Relaxed structures: SiGe7

In SiGe7, one Si atom in 4 was replaced by Al or P. All runs used one cell of 32 atoms, in which the atoms and the lattice relaxed.

Al substituting for Si in SiGe7 (P-43m), 1 in 4, relaxed in PBE (GPAW):
{"group": "I-43m", "cell": {"a": 11.475}, "sites": [["Al", "2a", 0, 0, 0], ["Ge", "8c", 0.1253, 0.1253, 0.1253], ["Ge", "24g", 0.0019, 0.2508, 0.2508], ["Ge", "24g", 0.1225, 0.1225, 0.6242], ["Si", "6b", 0, 0, 0.5]]}

P substituting for Si in SiGe7 (P-43m), 1 in 4, relaxed in PBE (GPAW):
{"group": "I-43m", "cell": {"a": 11.474}, "sites": [["Ge", "8c", 0.1239, 0.1239, 0.1239], ["Ge", "24g", 0.0019, 0.2498, 0.7502], ["Ge", "24g", 0.1228, 0.3761, 0.3761], ["P", "2a", 0, 0, 0], ["Si", "6b", 0, 0, 0.5]]}
